Relaxed structures: LuBiO2

In LuBiO2, a fraction x of the Bi atoms was replaced by Sb. Every composition used one cell of 12 atoms with 3 of these sites, and the atoms and the lattice relaxed.

LuBiO2 (started in R-3m), relaxed in optPBE-vdW (VASP):
{"group": "C2/m", "cell": {"a": 6.001, "b": 3.464, "c": 7.258, "beta": 106.01}, "sites": [["Bi", "2d", 0, 0.5, 0.5], ["Lu", "2a", 0, 0, 0], ["O", "4i", 0.1155, 0.5, 0.8466]]}

LuBiO2 (R-3m), relaxed in r2SCAN+D3(BJ)-ATM (our DFT code):
{"group": "R-3m", "cell": {"a": 3.424, "c": 20.619}, "sites": [["Bi", "3b", 0, 0, 0.5], ["Lu", "3a", 0, 0, 0], ["O", "6c", 0, 0, 0.3845]]}

LuBiO2 (R-3m), relaxed in HSE06 (our DFT code):
{"group": "R-3m", "cell": {"a": 3.44, "c": 20.622}, "sites": [["Bi", "3b", 0, 0, 0.5], ["Lu", "3a", 0, 0, 0], ["O", "6c", 0, 0, 0.3846]]}

Lu3Bi2SbO6 (C2/m), relaxed in PBEsol (our DFT code):
{"group": "C2/m", "cell": {"a": 5.899, "b": 10.215, "c": 7.081, "beta": 106.12}, "sites": [["Bi", "4h", 0, 0.1663, 0.5], ["Lu", "2a", 0, 0, 0], ["Lu", "4g", 0, 0.3335, 0], ["O", "4i", 0.1127, 0.5, 0.8401], ["O", "8j", 0.1162, 0.1663, 0.8474], ["Sb", "2d", 0, 0.5, 0.5]]}

Lu3Bi2SbO6 (C2/m), relaxed in optPBE-vdW (VASP):
{"group": "C2/m", "cell": {"a": 5.987, "b": 10.364, "c": 7.202, "beta": 106.08}, "sites": [["Bi", "4h", 0, 0.1635, 0.5], ["Lu", "2a", 0, 0, 0], ["Lu", "4g", 0, 0.3335, 0], ["O", "4i", 0.1127, 0.5, 0.8402], ["O", "8j", 0.1162, 0.1662, 0.8473], ["Sb", "2d", 0, 0.5, 0.5]]}

Lu3Bi2SbO6 (C2/m), relaxed in r2SCAN+D3(BJ)-ATM (our DFT code):
{"group": "C2/m", "cell": {"a": 5.903, "b": 10.249, "c": 7.087, "beta": 106.04}, "sites": [["Bi", "4h", 0, 0.1608, 0.5], ["Lu", "2a", 0, 0, 0], ["Lu", "4g", 0, 0.3334, 0], ["O", "4i", 0.1122, 0.5, 0.8394], ["O", "8j", 0.1162, 0.166, 0.8471], ["Sb", "2d", 0, 0.5, 0.5]]}

Lu3Bi2SbO6 (C2/m), relaxed in HSE06 (our DFT code):
{"group": "C2/m", "cell": {"a": 5.947, "b": 10.287, "c": 7.096, "beta": 106.19}, "sites": [["Bi", "4h", 0, 0.1614, 0.5], ["Lu", "2a", 0, 0, 0], ["Lu", "4g", 0, 0.3334, 0], ["O", "4i", 0.1123, 0.5, 0.8392], ["O", "8j", 0.1162, 0.166, 0.8468], ["Sb", "2d", 0, 0.5, 0.5]]}

Lu3BiSb2O6 (C2/m), relaxed in PBEsol (our DFT code) (doubtful: the k-mesh, or the interpolation on it, may be too coarse):
{"group": "C2/m", "cell": {"a": 5.859, "b": 10.199, "c": 7.018, "beta": 106.05}, "sites": [["Bi", "2d", 0, 0.5, 0.5], ["Lu", "2a", 0, 0, 0], ["Lu", "4g", 0, 0.3332, 0], ["O", "4i", 0.1169, 0.5, 0.8481], ["O", "8j", 0.1129, 0.1676, 0.8401], ["Sb", "4h", 0, 0.1747, 0.5]]}

Lu3BiSb2O6 (C2/m), relaxed in HSE06 (our DFT code) (doubtful: the k-mesh, or the interpolation on it, may be too coarse):
{"group": "C2/m", "cell": {"a": 5.884, "b": 10.306, "c": 7.024, "beta": 106.0}, "sites": [["Bi", "2d", 0, 0.5, 0.5], ["Lu", "2a", 0, 0, 0], ["Lu", "4g", 0, 0.3332, 0], ["O", "4i", 0.1169, 0.5, 0.8475], ["O", "8j", 0.1124, 0.1681, 0.8395], ["Sb", "4h", 0, 0.1769, 0.5]]}

LuSbO2 (C2/m), relaxed in r2SCAN (our DFT code):
{"group": "C2/m", "cell": {"a": 5.884, "b": 3.396, "c": 6.981, "beta": 106.31}, "sites": [["Lu", "2a", 0, 0, 0], ["O", "4i", 0.1137, 0.5, 0.8408], ["Sb", "2d", 0, 0.5, 0.5]]}

LuSbO2 (C2/m), relaxed in PBEsol (our DFT code):
{"group": "C2/m", "cell": {"a": 5.855, "b": 3.379, "c": 6.963, "beta": 106.26}, "sites": [["Lu", "2a", 0, 0, 0], ["O", "4i", 0.1137, 0.5, 0.8409], ["Sb", "2d", 0, 0.5, 0.5]]}

LuSbO2 (started in C2/m), relaxed in optPBE-vdW (VASP):
{"group": "R-3m", "cell": {"a": 3.434, "c": 20.384}, "sites": [["Lu", "3a", 0, 0, 0], ["O", "6c", 0, 0, 0.3863], ["Sb", "3b", 0, 0, 0.5]]}

LuSbO2 (C2/m), relaxed in r2SCAN+D3(BJ)-ATM (our DFT code):
{"group": "C2/m", "cell": {"a": 5.866, "b": 3.386, "c": 6.967, "beta": 106.29}, "sites": [["Lu", "2a", 0, 0, 0], ["O", "4i", 0.1136, 0.5, 0.8405], ["Sb", "2d", 0, 0.5, 0.5]]}

LuSbO2 (C2/m), relaxed in HSE06 (our DFT code):
{"group": "C2/m", "cell": {"a": 5.897, "b": 3.403, "c": 6.973, "beta": 106.38}, "sites": [["Lu", "2a", 0, 0, 0], ["O", "4i", 0.1135, 0.5, 0.8403], ["Sb", "2d", 0, 0.5, 0.5]]}
